Computed properties of NbRu2 (P63/mmc)

NbRu2 was modelled from NbCo2 (P63/mmc) by replacing Co by Ru.

Method
Structure relaxed by r2SCAN in the program VASP. Also run on that structure: BEEF-vdW (VASP). Relaxed separately: the machine-learned potential SevenNet-l3i5.

Computing times, on virtual CPUs of a shared Intel Xeon server
Method | k-points | One run
r2SCAN (VASP) | 8×8×4 | 2.9 min on 12 CPUs
BEEF-vdW (VASP) | 8×8×4 | 3.7 min on 2 CPUs
SevenNet-l3i5 | n/a | under 1 s on 1 CPU
One run is the wall time to compute the 12-atom cell from scratch, at fixed geometry with those k-points, plus any analysis of its bands, orbitals and charges, which differs between methods.

A machine-learned potential finds that this structure, once disturbed, distorts and gains at least 8 meV per atom. BEEF-vdW is a GGA with nonlocal correlation for dispersion forces, fitted with surface chemistry in mind. The density of states is a broadened average over interpolated bands, and can be 20% or more from the value at the Fermi level itself.

Structure
The crystal is hexagonal (P63/mmc). Its primitive cell in extended XYZ format, in Å:
12
Lattice="5.0858 0 0 -2.5429 4.4044 0 0 0 8.2382" pbc="T T T"
Ru 0 0 0
Ru 0 0 4.119
Ru 2.543 2.88 2.06
Ru 0 1.524 6.179
Ru -1.223 3.642 6.179
Ru 3.766 0.762 2.06
Ru 1.32 0.762 2.06
Ru 1.223 3.642 6.179
Nb 0 2.936 0.567
Nb 2.543 1.468 7.671
Nb 2.543 1.468 4.686
Nb 0 2.936 3.552

Properties
Property | Method and value
Formation energy (eV/atom) | r2SCAN gives −0.115, SevenNet-l3i5 gives −0.087
Volume per atom (Å³) | r2SCAN gives 15.38, SevenNet-l3i5 gives 15.45
Density of states within 0.4 eV of E_F (states/eV per atom) | r2SCAN gives 0.99, BEEF-vdW gives 1.07

It has no band gap in r2SCAN, and the states at the Fermi level are mainly Ru d and Nb d.

Stability
At 0 K, SevenNet-l3i5 finds it unstable against strain.